Crystal record: BaSrFe6O8 (Immm)

BaSrFe6O8 was built from BaCu3O4 (Cmmm) by replacing 50% of the Ba by Sr in an ordered pattern, then replacing Cu by Fe.

Method
Structure relaxed by r2SCAN in our DFT code. Relaxed separately: PBEsol (our DFT code).

Computing times, on virtual CPUs of a shared AMD EPYC server
Method | k-points | One run
r2SCAN (our DFT code) | 7×7×7 | 3.4 min on 2 CPUs
PBEsol (our DFT code) | 7×7×7 | 2 min on 2 CPUs
HSE06 (our DFT code) | 7×7×7 | 2.6 min on 16 CPUs
HISS (our DFT code) | 4×4×4 | 98 s on 8 CPUs
HSE06 (VASP) | 4×4×4 | not given
One run is the wall time to compute the 16-atom cell from scratch, at fixed geometry with those k-points, plus any analysis of its bands, orbitals and charges, which differs between methods.

r2SCAN tends to overstate a metal's moments. r2SCAN often misses the gap of magnetic compounds like this one. The density of states is a broadened average over interpolated bands, and can be 20% or more from the value at the Fermi level itself. Bulk BaSrFe6O8 was computed with parallel spins. At its relaxed geometry under PBEsol, the lower of two antiparallel starts ends about 185 meV per magnetic atom higher, and no other order was tried. That test may not hold for r2SCAN, which finds much larger moments.

Structure
The crystal is orthorhombic (Immm). Its primitive cell in extended XYZ format, in Å:
16
Lattice="5.59 0 0 -2.795 -5.5656 -3.8008 2.795 5.5656 -3.8008" pbc="T T T"
O 4.179 -1.388 -5.826
O 4.179 -1.388 -1.775
O 1.411 1.388 -5.826
O 1.411 1.388 -1.775
O 4.179 1.388 -5.826
O 4.179 1.388 -1.775
O 1.411 -1.388 -5.826
O 1.411 -1.388 -1.775
Fe 2.795 0 -5.853
Fe 2.795 0 -1.749
Fe 2.795 -2.799 -5.656
Fe 2.795 -2.799 -1.945
Fe 2.795 2.799 -5.656
Fe 2.795 2.799 -1.945
Sr 0 0 0
Ba 0 0 -3.801

Stability
At 0 K, the machine-learned potential CHGNet 0.3.0 finds it unstable, with imaginary vibration at the zone centre (down to 87i cm⁻¹).

Properties
Method | Formation energy (eV/atom) | Spin moment per atom (μB) | Volume per atom (Å³) | Density of states within 0.4 eV of E_F (states/eV per atom)
r2SCAN | −1.672 | 1.39 | 14.78 | 0.25
PBEsol | n/a | 1.01 | n/a | 0.67

It has no band gap in r2SCAN, and the states at the Fermi level are mainly Fe d and O p. The machine-learned potential CHGNet 0.3.0 disagrees on the volume per atom, giving 15.84 Å³. PBEsol+DMFT in the program w2dynamics has no result, as its Monte Carlo chains stayed in different states.